Ag6CTe (P-6m2)

Ag6CTe was derived from Ag6CSe (P-6m2; itself made from Li3Sb by substitution) by replacing Se by Te.

We optimised the atoms and lattice with plane-wave PBE in GPAW, keeping the symmetry. For comparison we relaxed it with the machine-learned potential PET-OMAD-S.

Computing times, on virtual CPUs of a shared server
Method | k-points | One run
PBE (GPAW) | 9×9×4 | 2.3 min on 2 CPUs
LAK (VASP) | 9×9×4 | not given
PET-OMAD-S | n/a | under 1 s on 1 CPU
One run is the wall time to compute the 8-atom cell from scratch, at fixed geometry with those k-points, plus any analysis of its bands, orbitals and charges, which differs between methods.

A machine-learned potential finds that this structure, once disturbed, distorts and gains at least 191 meV per atom. The density of states is a broadened average over interpolated bands, and can be 20% or more from the value at the Fermi level itself. The formation energy's elemental references include diamond-cubic C.

Hexagonal, P-6m2 (No. 187), with a = 4.654 Å, c = 8.395 Å
C 1c (1/3, 2/3, 0)
Te 1f (2/3, 1/3, 1/2)
Ag 2h (1/3, 2/3, 0.257), 2i (2/3, 1/3, 0.160), 1a (0, 0, 0), 1b (0, 0, 1/2)

Property | Method and value
Formation energy (eV/atom) | PBE gives 0.669, PET-OMAD-S gives 0.729
Volume per atom (Å³) | PBE gives 19.68, PET-OMAD-S gives 18.49
Density of states at E_F (states/eV per atom) | PBE gives 0.27

It has no band gap in PBE.

At 0 K, PET-OMAD-S finds it unstable, with imaginary vibration at the zone centre (down to 238i cm⁻¹). In PBE it is unstable against its elements.